Tetragonal GdAu2Ge2 from first principles

This crystal was modelled from GdCu2Ge2 (I4/mmm) by replacing Cu by Au.

The geometry is from PBEsol (VASP, 500 eV cutoff) under symmetry constraints. Single-point runs followed with r2SCAN (VASP) and BEEF-vdW (VASP). Values from the machine-learned potential PET-OMat-S follow a separate relaxation.

Computing times, on virtual CPUs of a shared Intel Xeon server
Method | k-points | One run
PBEsol (VASP) | 10×10×10 | 4.1 min on 12 CPUs
BEEF-vdW (VASP) | 10×10×10 | 16 min on 2 CPUs
r2SCAN (VASP) | 10×10×10 | 9.6 min on 8 CPUs
PET-OMat-S | n/a | under 1 s on 1 CPU
One run is the wall time to compute the 5-atom cell from scratch, at fixed geometry with those k-points, plus any analysis of its bands, orbitals and charges, which differs between methods.

A machine-learned potential finds that this structure, once disturbed, distorts and gains at least 7 meV per atom. PBEsol: Without U the 4f levels lie too near the Fermi level. r2SCAN: Without U the 4f levels lie too near the Fermi level. BEEF-vdW: Without U the 4f levels lie too near the Fermi level. BEEF-vdW is a GGA with nonlocal correlation for dispersion forces, fitted with surface chemistry in mind. The density of states is a broadened average over interpolated bands, and can be 20% or more from the value at the Fermi level itself. The spins were started parallel, and another order may lie lower.

Method | Formation energy (eV/atom) | Spin moment per atom (μB) | Volume per atom (Å³) | Density of states at E_F (states/eV per atom)
PBEsol | −0.552 | 1.38 | 19.54 | 0.47
PET-OMat-S | −0.508 | n/a | 20.74 | n/a
r2SCAN | n/a | 1.41 | n/a | 0.26
BEEF-vdW | n/a | 1.38 | n/a | 0.58

It has no band gap in PBEsol, and the states at the Fermi level are mainly Gd f.

At 0 K, PET-OMat-S finds it unstable, with imaginary vibration at the zone centre (down to 33i cm⁻¹).

The crystal is tetragonal, I4/mmm (No. 139), with a = 4.330 Å, c = 10.420 Å. Its sites are Au 4d (0, 1/2, 1/4); Ge 4e (0, 0, 0.3850); Gd 2a (0, 0, 0).